Relaxed structures: W2Mo2S5Se3

In W2Mo2S5Se3, one Se atom in 9 (site 2 of 3) was replaced by As or Br. All runs used one cell of 36 atoms, in which the atoms and the lattice relaxed.

W2Mo2S5Se3 (P3m1), relaxed in r2SCAN+D3(BJ) (VASP):
{"group": "P3m1", "cell": {"a": 3.217, "c": 25.227}, "sites": [["Mo", "1a", 0, 0, 0.8732], ["Mo", "1b", "1/3", "2/3", 0.6302], ["S", "1a", 0, 0, 0.0553], ["S", "1a", 0, 0, 0.5692], ["S", "1a", 0, 0, 0.6912], ["S", "1b", "1/3", "2/3", 0.8122], ["S", "1b", "1/3", "2/3", 0.9342], ["Se", "1a", 0, 0, 0.1837], ["Se", "1b", "1/3", "2/3", 0.311], ["Se", "1b", "1/3", "2/3", 0.4455], ["W", "1a", 0, 0, 0.3782], ["W", "1b", "1/3", "2/3", 0.1161]]}

As substituting for Se (site 2 of 3) in W2Mo2S5Se3 (P3m1), 1 in 9, relaxed in r2SCAN+D3(BJ) (VASP):
{"group": "P31m", "cell": {"a": 5.581, "c": 25.006}, "sites": [["As", "1a", 0, 0, 0.6923], ["Mo", "1a", 0, 0, 0.3705], ["Mo", "2b", "1/3", "2/3", 0.3705], ["Mo", "3c", 0, 0.3333, 0.1259], ["S", "1a", 0, 0, 0.0644], ["S", "1a", 0, 0, 0.1873], ["S", "2b", "1/3", "2/3", 0.0644], ["S", "2b", "1/3", "2/3", 0.1873], ["S", "3c", 0, 0.3333, 0.3091], ["S", "3c", 0, 0.3334, 0.432], ["S", "3c", 0, 0.3334, 0.9433], ["Se", "1a", 0, 0, 0.556], ["Se", "2b", "1/3", "2/3", 0.5561], ["Se", "2b", "1/3", "2/3", 0.6911], ["Se", "3c", 0, 0.3327, 0.814], ["W", "1a", 0, 0, 0.8822], ["W", "2b", "1/3", "2/3", 0.8821], ["W", "3c", 0, 0.3313, 0.6239]]}

As substituting for Se (site 2 of 3) in W2Mo2S5Se3 (P3m1), 1 in 9, relaxed in PBE+D3(BJ) (VASP):
{"group": "P31m", "cell": {"a": 5.543, "c": 24.509}, "sites": [["As", "1a", 0, 0, 0.695], ["Mo", "1a", 0, 0, 0.3706], ["Mo", "2b", "1/3", "2/3", 0.3706], ["Mo", "3c", 0, 0.3333, 0.1259], ["S", "1a", 0, 0, 0.0628], ["S", "1a", 0, 0, 0.189], ["S", "2b", "1/3", "2/3", 0.0628], ["S", "2b", "1/3", "2/3", 0.189], ["S", "3c", 0, 0.3333, 0.4338], ["S", "3c", 0, 0.3334, 0.3074], ["S", "3c", 0, 0.3335, 0.9453], ["Se", "1a", 0, 0, 0.5538], ["Se", "2b", "1/3", "2/3", 0.5534], ["Se", "2b", "1/3", "2/3", 0.6934], ["Se", "3c", 0, 0.3322, 0.8117], ["W", "1a", 0, 0, 0.8823], ["W", "2b", "1/3", "2/3", 0.8822], ["W", "3c", 0, 0.3321, 0.6238]]}

Br substituting for Se (site 2 of 3) in W2Mo2S5Se3 (P3m1), 1 in 9, relaxed in r2SCAN+D3(BJ) (VASP):
{"group": "P31m", "cell": {"a": 5.566, "c": 25.287}, "sites": [["Br", "1a", 0, 0, 0.6904], ["Mo", "1a", 0, 0, 0.3692], ["Mo", "2b", "1/3", "2/3", 0.3693], ["Mo", "3c", 0, 0.3334, 0.127], ["S", "1a", 0, 0, 0.0661], ["S", "1a", 0, 0, 0.1878], ["S", "2b", "1/3", "2/3", 0.0661], ["S", "2b", "1/3", "2/3", 0.1879], ["S", "3c", 0, 0.333, 0.4302], ["S", "3c", 0, 0.3336, 0.3084], ["S", "3c", 0, 0.3337, 0.9453], ["Se", "1a", 0, 0, 0.5566], ["Se", "2b", "1/3", "2/3", 0.5516], ["Se", "2b", "1/3", "2/3", 0.6902], ["Se", "3c", 0, 0.3331, 0.8171], ["W", "1a", 0, 0, 0.8847], ["W", "2b", "1/3", "2/3", 0.8846], ["W", "3c", 0, 0.353, 0.6207]]}

Br substituting for Se (site 2 of 3) in W2Mo2S5Se3 (P3m1), 1 in 9, relaxed in PBE+D3(BJ) (VASP):
{"group": "P31m", "cell": {"a": 5.53, "c": 24.769}, "sites": [["Br", "1a", 0, 0, 0.6922], ["Mo", "1a", 0, 0, 0.3694], ["Mo", "2b", "1/3", "2/3", 0.3695], ["Mo", "3c", 0, 0.3334, 0.127], ["S", "1a", 0, 0, 0.0644], ["S", "1a", 0, 0, 0.1896], ["S", "2b", "1/3", "2/3", 0.0644], ["S", "2b", "1/3", "2/3", 0.1896], ["S", "3c", 0, 0.3329, 0.4321], ["S", "3c", 0, 0.3337, 0.3068], ["S", "3c", 0, 0.3337, 0.9472], ["Se", "1a", 0, 0, 0.5537], ["Se", "2b", "1/3", "2/3", 0.5495], ["Se", "2b", "1/3", "2/3", 0.6925], ["Se", "3c", 0, 0.3332, 0.8147], ["W", "1a", 0, 0, 0.8847], ["W", "2b", "1/3", "2/3", 0.8846], ["W", "3c", 0, 0.35, 0.6207]]}
